Relaxed structures: Sr2CaLaIr

One point defect at a time was put into Sr2CaLaIr: Sr vacancy; Ir vacancy. The perfect cell has 30 atoms. Its lattice was held, and the atoms relaxed.

A neutral Sr vacancy in Sr2CaLaIr (P4/mmm), 30-atom cell, relaxed in r2SCAN:
{"group": "Fmmm", "cell": {"a": 12.135, "b": 12.135, "c": 33.039}, "sites": [["Ca", "8c", 0, 0.25, 0.25], ["Ca", "16m", 0, 0.1465, 0.4474], ["Ir", "8g", 0.159, 0, 0.5], ["Ir", "16n", 0.25, 0, 0.162], ["La", "8d", 0.25, 0, 0.25], ["La", "16n", 0.2349, 0, 0.081], ["Sr", "4a", 0, 0, 0], ["Sr", "8e", 0.25, 0.25, 0], ["Sr", "8i", 0, 0, 0.1634], ["Sr", "8i", 0, 0, 0.3353], ["Sr", "16j", 0.25, 0.25, 0.1603]]}

A neutral Sr vacancy in Sr2CaLaIr (P4/mmm), 30-atom cell, relaxed in PBEsol:
{"group": "Fmmm", "cell": {"a": 11.911, "b": 11.911, "c": 32.764}, "sites": [["Ca", "8c", 0, 0.25, 0.25], ["Ca", "16m", 0, 0.1477, 0.447], ["Ir", "8g", 0.1563, 0, 0.5], ["Ir", "16n", 0.25, 0, 0.1626], ["La", "8d", 0.25, 0, 0.25], ["La", "16n", 0.234, 0, 0.0806], ["Sr", "4a", 0, 0, 0], ["Sr", "8e", 0.25, 0.25, 0], ["Sr", "8i", 0, 0, 0.1642], ["Sr", "8i", 0, 0, 0.3355], ["Sr", "16j", 0.25, 0.25, 0.1604]]}

A neutral Ir vacancy in Sr2CaLaIr (P4/mmm), 30-atom cell, relaxed in r2SCAN:
{"group": "I4/mmm", "cell": {"a": 8.581, "c": 33.039}, "sites": [["Ca", "4d", 0, 0.5, 0.25], ["Ca", "8g", 0, 0.5, 0.082], ["Ir", "2b", 0, 0, 0.5], ["Ir", "4e", 0, 0, 0.1647], ["Ir", "4e", 0, 0, 0.3334], ["La", "4e", 0, 0, 0.0881], ["La", "4e", 0, 0, 0.2516], ["La", "4e", 0, 0, 0.4168], ["Sr", "8h", 0.2463, 0.2463, 0.5], ["Sr", "16m", 0.2494, 0.2494, 0.3337]]}

A neutral Ir vacancy in Sr2CaLaIr (P4/mmm), 30-atom cell, relaxed in PBEsol:
{"group": "I4/mmm", "cell": {"a": 8.422, "c": 32.764}, "sites": [["Ca", "4d", 0, 0.5, 0.25], ["Ca", "8g", 0, 0.5, 0.0824], ["Ir", "2b", 0, 0, 0.5], ["Ir", "4e", 0, 0, 0.1646], ["Ir", "4e", 0, 0, 0.3335], ["La", "4e", 0, 0, 0.0871], ["La", "4e", 0, 0, 0.251], ["La", "4e", 0, 0, 0.4167], ["Sr", "8h", 0.2471, 0.2471, 0.5], ["Sr", "16m", 0.2495, 0.2495, 0.3336]]}
